Relaxed structures: HfNi9Si2

One point defect at a time was put into HfNi9Si2: Si vacancy; Hf vacancy. The perfect cell has 48 atoms. Its lattice was held, and the atoms relaxed.

A neutral Si vacancy in HfNi9Si2 (P4/mmm), 48-atom cell, relaxed in r2SCAN:
{"group": "I4mm", "cell": {"a": 7.142, "c": 20.941}, "sites": [["Hf", "2a", 0, 0, 0.0011], ["Hf", "2a", 0, 0, 0.4995], ["Hf", "4b", 0, 0.5, 0.0018], ["Ni", "8c", 0.2474, 0.2474, 0.6712], ["Ni", "8c", 0.2493, 0.2493, 0.329], ["Ni", "8c", 0.25, 0.25, 0.9996], ["Ni", "8d", 0, 0.2477, 0.0934], ["Ni", "8d", 0, 0.2483, 0.7505], ["Ni", "8d", 0, 0.2488, 0.5915], ["Ni", "8d", 0, 0.2504, 0.408], ["Ni", "8d", 0, 0.2512, 0.9083], ["Ni", "8d", 0, 0.2527, 0.2493], ["Si", "2a", 0, 0, 0.3262], ["Si", "2a", 0, 0, 0.6703], ["Si", "2a", 0, 0, 0.8304], ["Si", "4b", 0, 0.5, 0.1698], ["Si", "4b", 0, 0.5, 0.3282]]}

A neutral Si vacancy in HfNi9Si2 (P4/mmm), 48-atom cell, relaxed in PBEsol:
{"group": "I4mm", "cell": {"a": 7.12, "c": 20.946}, "sites": [["Hf", "2a", 0, 0, 0.0013], ["Hf", "2a", 0, 0, 0.4995], ["Hf", "4b", 0, 0.5, 0.0017], ["Ni", "8c", 0.2472, 0.2472, 0.671], ["Ni", "8c", 0.2491, 0.2491, 0.3292], ["Ni", "8c", 0.2499, 0.2499, 0.9997], ["Ni", "8d", 0, 0.2477, 0.0931], ["Ni", "8d", 0, 0.2486, 0.7506], ["Ni", "8d", 0, 0.2489, 0.591], ["Ni", "8d", 0, 0.2504, 0.4085], ["Ni", "8d", 0, 0.251, 0.9088], ["Ni", "8d", 0, 0.2519, 0.249], ["Si", "2a", 0, 0, 0.3265], ["Si", "2a", 0, 0, 0.6701], ["Si", "2a", 0, 0, 0.8304], ["Si", "4b", 0, 0.5, 0.1697], ["Si", "4b", 0, 0.5, 0.3283]]}

A neutral Hf vacancy in HfNi9Si2 (P4/mmm), 48-atom cell, relaxed in r2SCAN:
{"group": "I4/mmm", "cell": {"a": 7.142, "c": 20.941}, "sites": [["Hf", "2b", 0, 0, 0.5], ["Hf", "4c", 0, 0.5, 0], ["Ni", "8h", 0.2343, 0.2343, 0], ["Ni", "16m", 0.2486, 0.2486, 0.1705], ["Ni", "16n", 0, 0.2448, 0.0903], ["Ni", "16n", 0, 0.2498, 0.4087], ["Ni", "16n", 0, 0.2511, 0.2506], ["Si", "4e", 0, 0, 0.1704], ["Si", "4e", 0, 0, 0.3301], ["Si", "8g", 0, 0.5, 0.167]]}

A neutral Hf vacancy in HfNi9Si2 (P4/mmm), 48-atom cell, relaxed in PBEsol:
{"group": "I4/mmm", "cell": {"a": 7.12, "c": 20.946}, "sites": [["Hf", "2b", 0, 0, 0.5], ["Hf", "4c", 0, 0.5, 0], ["Ni", "8h", 0.234, 0.234, 0], ["Ni", "16m", 0.2489, 0.2489, 0.1702], ["Ni", "16n", 0, 0.2448, 0.0899], ["Ni", "16n", 0, 0.2498, 0.4093], ["Ni", "16n", 0, 0.2511, 0.2504], ["Si", "4e", 0, 0, 0.1702], ["Si", "4e", 0, 0, 0.3301], ["Si", "8g", 0, 0.5, 0.1669]]}
